Relaxed structures: VTe2

In VTe2, every V atom was replaced by Ge, Mo or Sn. Each began in the structure of VTe2, and the atoms and the lattice relaxed within its symmetry.

GeTe2 (P-3m1), relaxed in rVV10 (our DFT code):
{"group": "P-3m1", "cell": {"a": 4.315, "c": 5.464}, "sites": [["Ge", "1a", 0, 0, 0], ["Te", "2d", "1/3", "2/3", 0.6992]]}

GeTe2 (P-3m1), relaxed in LDA (GPAW):
{"group": "P-3m1", "cell": {"a": 4.096, "c": 5.366}, "sites": [["Ge", "1a", 0, 0, 0], ["Te", "2d", "1/3", "2/3", 0.6993]]}

GeTe2 (P-3m1), relaxed in BEEF-vdW (VASP):
{"group": "P-3m1", "cell": {"a": 4.283, "c": 5.486}, "sites": [["Ge", "1a", 0, 0, 0], ["Te", "2d", "1/3", "2/3", 0.7008]]}

MoTe2 (P-3m1), unstable to distortion according to a learned potential, relaxed in rVV10 (our DFT code):
{"group": "P-3m1", "cell": {"a": 3.581, "c": 7.184}, "sites": [["Mo", "1a", 0, 0, 0], ["Te", "2d", "1/3", "2/3", 0.7414]]}

MoTe2 (P-3m1), unstable to distortion according to a learned potential, relaxed in LDA (GPAW):
{"group": "P-3m1", "cell": {"a": 3.425, "c": 7.097}, "sites": [["Mo", "1a", 0, 0, 0], ["Te", "2d", "1/3", "2/3", 0.7413]]}

MoTe2 (P-3m1), unstable to distortion according to a learned potential, relaxed in BEEF-vdW (VASP):
{"group": "P-3m1", "cell": {"a": 3.532, "c": 7.498}, "sites": [["Mo", "1a", 0, 0, 0], ["Te", "2d", "1/3", "2/3", 0.7516]]}

SnTe2 (P-3m1), relaxed in rVV10 (our DFT code):
{"group": "P-3m1", "cell": {"a": 4.451, "c": 5.742}, "sites": [["Sn", "1a", 0, 0, 0], ["Te", "2d", "1/3", "2/3", 0.6922]]}

SnTe2 (P-3m1), relaxed in LDA (GPAW):
{"group": "P-3m1", "cell": {"a": 4.264, "c": 5.578}, "sites": [["Sn", "1a", 0, 0, 0], ["Te", "2d", "1/3", "2/3", 0.6907]]}

SnTe2 (P-3m1), relaxed in BEEF-vdW (VASP):
{"group": "P-3m1", "cell": {"a": 4.434, "c": 5.789}, "sites": [["Sn", "1a", 0, 0, 0], ["Te", "2d", "1/3", "2/3", 0.6959]]}

MoTe2 (P-3m1), held on the lattice of VTe2, relaxed in rVV10 (our DFT code):
{"group": "P-3m1", "cell": {"a": 3.752, "c": 6.541}, "sites": [["Mo", "1a", 0, 0, 0], ["Te", "2d", "1/3", "2/3", 0.7313]]}

MoTe2 (P-3m1), held on the lattice of VTe2, relaxed in LDA (GPAW):
{"group": "P-3m1", "cell": {"a": 3.521, "c": 6.328}, "sites": [["Mo", "1a", 0, 0, 0], ["Te", "2d", "1/3", "2/3", 0.7212]]}

MoTe2 (P-3m1), held on the lattice of VTe2, relaxed in BEEF-vdW (VASP) (doubtful: it relaxed to a cell whose proportions differ from the given one's by over 8%):
{"group": "P-3m1", "cell": {"a": 3.693, "c": 6.959}, "sites": [["Mo", "1a", 0, 0, 0], ["Te", "2d", "1/3", "2/3", 0.744]]}

MoTe2 (P-3m1), held on the lattice of VTe2, relaxed in r2SCAN+rVV10 (VASP):
{"group": "P-3m1", "cell": {"a": 3.706, "c": 6.567}, "sites": [["Mo", "1a", 0, 0, 0], ["Te", "2d", "1/3", "2/3", 0.7361]]}
